Relaxed structures: Hg2BiBr

In Hg2BiBr at 2 GPa, every Hg atom was replaced by Ni, Zn or Cd. Each began in the structure of Hg2BiBr, and the atoms and the lattice relaxed at 2 GPa within its symmetry.

Hg2BiBr (R-3m), at 2 GPa, relaxed in PBE (VASP):
{"group": "R-3m", "cell": {"a": 4.31, "c": 22.018}, "sites": [["Bi", "3b", 0, 0, 0.5], ["Br", "3a", 0, 0, 0], ["Hg", "6c", 0, 0, 0.2451]]}

Ni2BiBr (R-3m), at 2 GPa, relaxed in PBE (VASP):
{"group": "R-3m", "cell": {"a": 3.58, "c": 20.014}, "sites": [["Bi", "3b", 0, 0, 0.5], ["Br", "3a", 0, 0, 0], ["Ni", "6c", 0, 0, 0.2514]]}

Zn2BiBr (R-3m), at 2 GPa, relaxed in PBE (VASP):
{"group": "R-3m", "cell": {"a": 4.055, "c": 20.58}, "sites": [["Bi", "3b", 0, 0, 0.5], ["Br", "3a", 0, 0, 0], ["Zn", "6c", 0, 0, 0.2447]]}

Cd2BiBr (R-3m), at 2 GPa, relaxed in PBE (VASP):
{"group": "R-3m", "cell": {"a": 4.306, "c": 21.539}, "sites": [["Bi", "3b", 0, 0, 0.5], ["Br", "3a", 0, 0, 0], ["Cd", "6c", 0, 0, 0.2448]]}
